Relaxed structures: BaZrO3

One point defect at a time was put into BaZrO3: Zr vacancy; H interstitial. The perfect cell has 30 atoms. Its lattice was held, and the atoms relaxed.

BaZrO3 (I4/mcm), relaxed in PBE (Quantum ESPRESSO):
{"group": "I4/mcm", "cell": {"a": 5.983, "c": 8.464}, "sites": [["Ba", "4b", 0, 0.5, 0.25], ["O", "4a", 0, 0, 0.25], ["O", "8h", 0.2437, 0.2563, 0], ["Zr", "4c", 0, 0, 0]]}

A neutral Zr vacancy in BaZrO3 (I4/mcm), 30-atom cell, spin-polarized, relaxed in PBE (Quantum ESPRESSO):
{"group": "I4/m", "cell": {"a": 5.983, "c": 25.391}, "sites": [["Ba", "4d", 0, 0.5, 0.25], ["Ba", "8g", 0, 0.5, 0.0768], ["O", "4e", 0, 0, 0.0873], ["O", "4e", 0, 0, 0.2504], ["O", "4e", 0, 0, 0.4156], ["O", "8h", 0.2389, 0.761, 0.5], ["O", "16i", 0.249, 0.2497, 0.3315], ["Zr", "2b", 0, 0, 0.5], ["Zr", "4e", 0, 0, 0.1659], ["Zr", "4e", 0, 0, 0.3336]]}

A neutral H interstitial in BaZrO3 (I4/mcm), 30-atom cell, relaxed in PBE (Quantum ESPRESSO):
31
Lattice="-5.9829 0 0 0 -5.9829 0 2.9914 2.9914 12.6953" pbc="T T T"
Zr -3.013 -2.985 0.032
O -4.526 -4.497 0.325
H -5.348 -5.32 1.952
O -2.854 -2.826 2.121
Ba -0.01 -2.83 2.14
Ba -2.859 0.018 2.14
O -0.056 -0.027 2.122
O -4.485 -4.457 4.007
O -1.475 -4.449 4.245
Zr -2.986 -2.958 4.217
O -4.478 -1.446 4.245
O -1.464 -1.436 4.321
Zr 0.027 0.056 4.388
O -3.091 -3.063 6.326
Ba 0.001 -2.944 6.379
Ba -2.972 0.029 6.379
O 0.125 0.153 6.393
O -1.494 -1.465 8.308
Zr -2.992 -2.963 8.41
O 1.494 -1.469 8.47
Zr -0.003 0.026 8.522
O -1.497 1.523 8.47
O 1.498 1.526 8.636
Ba -0.003 -2.979 10.546
O -2.861 -2.832 10.542
Ba -3.008 0.026 10.546
O -0.132 -0.103 10.616
Zr -3.008 -2.979 12.527
O 1.496 1.525 12.591
O 1.479 -1.496 12.682
O -1.525 1.508 12.682
